Relaxed structures: Ba2TiSnO6

In Ba2TiSnO6, every Ba atom was replaced by Sr or Pb. Each began in the structure of Ba2TiSnO6, and the atoms and the lattice relaxed within its symmetry.

Sr2TiSnO6 (P4/mmm), held on the lattice of Ba2TiSnO6, relaxed in PBEsol (GPAW):
{"group": "P4/mmm", "cell": {"a": 4.06, "c": 8.086}, "sites": [["O", "2e", 0, 0.5, 0.5], ["O", "2f", 0, 0.5, 0], ["O", "2g", 0, 0, 0.241], ["Sn", "1b", 0, 0, 0.5], ["Sr", "2h", 0.5, 0.5, 0.2393], ["Ti", "1a", 0, 0, 0]]}
